Monoclinic LaYTa2O8 from first principles

The starting structure is that of LaNbO4 (C2/c), with Nb replaced by Ta and half of the La replaced by Y in one ordered arrangement.

PBE: plane-wave DFT (VASP), gave the structure
HSE06@PBE: hybrid DFT (GPAW), at the PBE geometry
MACE-MPA-0+D3(BJ): machine-learned potential, relaxed for itself

Computing times, on virtual CPUs of a shared server
Method | k-points | One run
PBE (VASP) | 5×5×6 | not given
r2SCAN (VASP) | 5×5×6 | not given
HSE06@PBE (GPAW) | 3×3×4 | 10 min on 4 CPUs
MACE-MPA-0+D3(BJ) | n/a | under 1 s on 1 CPU
One run is the wall time to compute the 12-atom cell from scratch, at fixed geometry with those k-points, plus any analysis of its bands, orbitals and charges, which differs between methods.

The HSE06@PBE k-mesh misses a band edge, which was reached by a step of 0.09 eV along the PBE bands.

The crystal is monoclinic (C2). Its primitive cell in extended XYZ format, in Å:
12
Lattice="3.5772 -5.6576 0.0145 3.5772 5.6576 0.0145 -3.3197 0 3.9315" pbc="T T T"
O 3.673 -0.386 2.149
O 0.162 -0.386 1.812
O -1.439 0.337 3.747
O 5.274 0.337 0.214
O 2.156 3.352 0.308
O 1.679 3.352 3.653
O 3.276 -3.301 1.573
O 0.559 -3.301 2.387
Y 3.577 -1.498 0.015
La 1.917 1.5 1.98
Ta 3.577 4.538 0.015
Ta 1.917 -4.543 1.98

Property | Method and value
Band gap (eV) | PBE gives 4.02, HSE06@PBE gives 5.90
Formation energy (eV/atom) | PBE gives −3.259, MACE-MPA-0+D3(BJ) gives −3.469
Volume per atom (Å³) | PBE gives 13.31, MACE-MPA-0+D3(BJ) gives 13.08
Bulk modulus (GPa) | MACE-MPA-0+D3(BJ) gives 148
Harmonic-mean hole mass (m_e) | PBE gives 2.01

In PBE the gap is indirect; the valence edge is mainly O p; the conduction edge is mainly Ta d.

At 0 K, MACE-MPA-0+D3(BJ) finds no imaginary vibration in a supercell of 24 atoms.